Relaxed structures: Hf2Si

In Hf2Si, one Hf atom in 16 was replaced by Cr, Pd or Ba. All runs used one cell of 24 atoms, in which the atoms and the lattice relaxed.

Cr substituting for Hf in Hf2Si (I4/mcm), 1 in 16, relaxed in r2SCAN (VASP):
{"group": "Imm2", "cell": {"a": 9.112, "b": 10.317, "c": 9.208}, "sites": [["Cr", "2a", 0, 0, 0.663], ["Hf", "2a", 0, 0, 0.3591], ["Hf", "2b", 0, 0.5, 0.3398], ["Hf", "2b", 0, 0.5, 0.6563], ["Hf", "4c", 0.1571, 0, 0.9999], ["Hf", "4c", 0.1587, 0.5, 0.9999], ["Hf", "4d", 0, 0.2481, 0.8409], ["Hf", "4d", 0, 0.2521, 0.1557], ["Hf", "8e", 0.1586, 0.2522, 0.4998], ["Si", "8e", 0.2423, 0.121, 0.7471], ["Si", "8e", 0.249, 0.1244, 0.2504]]}

Cr substituting for Hf in Hf2Si (I4/mcm), 1 in 16, relaxed in PBEsol (VASP):
{"group": "Imm2", "cell": {"a": 9.042, "b": 10.279, "c": 9.158}, "sites": [["Cr", "2a", 0, 0, 0.6635], ["Hf", "2a", 0, 0, 0.3602], ["Hf", "2b", 0, 0.5, 0.3396], ["Hf", "2b", 0, 0.5, 0.656], ["Hf", "4c", 0.1571, 0, 0.9998], ["Hf", "4c", 0.159, 0.5, 0.9998], ["Hf", "4d", 0, 0.2488, 0.8416], ["Hf", "4d", 0, 0.2527, 0.1558], ["Hf", "8e", 0.1587, 0.2521, 0.4996], ["Si", "8e", 0.2417, 0.121, 0.7469], ["Si", "8e", 0.2488, 0.1244, 0.2502]]}

Cr substituting for Hf in Hf2Si (I4/mcm), 1 in 16, relaxed in N12 (VASP):
{"group": "Imm2", "cell": {"a": 9.031, "b": 10.331, "c": 9.132}, "sites": [["Cr", "2a", 0, 0, 0.6589], ["Hf", "2a", 0, 0, 0.3578], ["Hf", "2b", 0, 0.5, 0.3385], ["Hf", "2b", 0, 0.5, 0.6583], ["Hf", "4c", 0.1585, 0, 0.0006], ["Hf", "4c", 0.1598, 0.5, 0.9999], ["Hf", "4d", 0, 0.2484, 0.84], ["Hf", "4d", 0, 0.2518, 0.1578], ["Hf", "8e", 0.1606, 0.2518, 0.4999], ["Si", "8e", 0.2414, 0.12, 0.7471], ["Si", "8e", 0.2488, 0.1242, 0.2505]]}

Pd substituting for Hf in Hf2Si (I4/mcm), 1 in 16, relaxed in r2SCAN (VASP):
{"group": "Imm2", "cell": {"a": 9.163, "b": 10.376, "c": 9.198}, "sites": [["Hf", "2a", 0, 0, 0.351], ["Hf", "2b", 0, 0.5, 0.3391], ["Hf", "2b", 0, 0.5, 0.6562], ["Hf", "4c", 0.1585, 0, 0.0021], ["Hf", "4c", 0.16, 0.5, 0.0004], ["Hf", "4d", 0, 0.2502, 0.8401], ["Hf", "4d", 0, 0.2504, 0.1546], ["Hf", "8e", 0.1589, 0.2548, 0.4987], ["Pd", "2a", 0, 0, 0.6642], ["Si", "8e", 0.2473, 0.1242, 0.7487], ["Si", "8e", 0.2477, 0.1239, 0.2514]]}

Pd substituting for Hf in Hf2Si (I4/mcm), 1 in 16, relaxed in PBEsol (VASP):
{"group": "Imm2", "cell": {"a": 9.082, "b": 10.329, "c": 9.155}, "sites": [["Hf", "2a", 0, 0, 0.3524], ["Hf", "2b", 0, 0.5, 0.339], ["Hf", "2b", 0, 0.5, 0.6562], ["Hf", "4c", 0.1586, 0, 0.0017], ["Hf", "4c", 0.1607, 0.5, 0], ["Hf", "4d", 0, 0.251, 0.1539], ["Hf", "4d", 0, 0.2512, 0.8407], ["Hf", "8e", 0.159, 0.2543, 0.4987], ["Pd", "2a", 0, 0, 0.6655], ["Si", "8e", 0.2468, 0.1242, 0.749], ["Si", "8e", 0.2474, 0.1241, 0.2509]]}

Pd substituting for Hf in Hf2Si (I4/mcm), 1 in 16, relaxed in N12 (VASP):
{"group": "Imm2", "cell": {"a": 9.078, "b": 10.385, "c": 9.125}, "sites": [["Hf", "2a", 0, 0, 0.3486], ["Hf", "2b", 0, 0.5, 0.3381], ["Hf", "2b", 0, 0.5, 0.6586], ["Hf", "4c", 0.1599, 0, 0.0019], ["Hf", "4c", 0.1613, 0.5, 0.0005], ["Hf", "4d", 0, 0.2502, 0.8392], ["Hf", "4d", 0, 0.2502, 0.1557], ["Hf", "8e", 0.1605, 0.254, 0.4992], ["Pd", "2a", 0, 0, 0.6601], ["Si", "8e", 0.2471, 0.1238, 0.7492], ["Si", "8e", 0.2476, 0.1238, 0.2515]]}

Ba substituting for Hf in Hf2Si (I4/mcm), 1 in 16, relaxed in r2SCAN (VASP):
{"group": "Imm2", "cell": {"a": 9.499, "b": 10.447, "c": 9.219}, "sites": [["Ba", "2a", 0, 0, 0.6273], ["Hf", "2a", 0, 0, 0.3237], ["Hf", "2b", 0, 0.5, 0.3448], ["Hf", "2b", 0, 0.5, 0.6609], ["Hf", "4c", 0.1496, 0.5, 0.9999], ["Hf", "4c", 0.1569, 0, 0.0043], ["Hf", "4d", 0, 0.2465, 0.1604], ["Hf", "4d", 0, 0.2493, 0.8413], ["Hf", "8e", 0.1597, 0.2551, 0.501], ["Si", "8e", 0.2403, 0.3717, 0.2528], ["Si", "8e", 0.2497, 0.3753, 0.7541]]}

Ba substituting for Hf in Hf2Si (I4/mcm), 1 in 16, relaxed in PBEsol (VASP):
{"group": "Imm2", "cell": {"a": 9.422, "b": 10.379, "c": 9.172}, "sites": [["Ba", "2a", 0, 0, 0.6277], ["Hf", "2a", 0, 0, 0.3232], ["Hf", "2b", 0, 0.5, 0.3456], ["Hf", "2b", 0, 0.5, 0.6611], ["Hf", "4c", 0.1499, 0.5, 0.9998], ["Hf", "4c", 0.157, 0, 0.0038], ["Hf", "4d", 0, 0.2469, 0.1599], ["Hf", "4d", 0, 0.2494, 0.8414], ["Hf", "8e", 0.1595, 0.2544, 0.5012], ["Si", "8e", 0.2406, 0.3724, 0.2532], ["Si", "8e", 0.2495, 0.3752, 0.7537]]}

Ba substituting for Hf in Hf2Si (I4/mcm), 1 in 16, relaxed in N12 (VASP):
{"group": "Imm2", "cell": {"a": 9.38, "b": 10.437, "c": 9.152}, "sites": [["Ba", "2a", 0, 0, 0.6318], ["Hf", "2a", 0, 0, 0.3248], ["Hf", "2b", 0, 0.5, 0.3432], ["Hf", "2b", 0, 0.5, 0.6623], ["Hf", "4c", 0.1513, 0.5, 0.0003], ["Hf", "4c", 0.1589, 0, 0.0031], ["Hf", "4d", 0, 0.2465, 0.1608], ["Hf", "4d", 0, 0.2486, 0.8403], ["Hf", "8e", 0.162, 0.2543, 0.5008], ["Si", "8e", 0.2401, 0.372, 0.2525], ["Si", "8e", 0.2495, 0.3756, 0.7539]]}
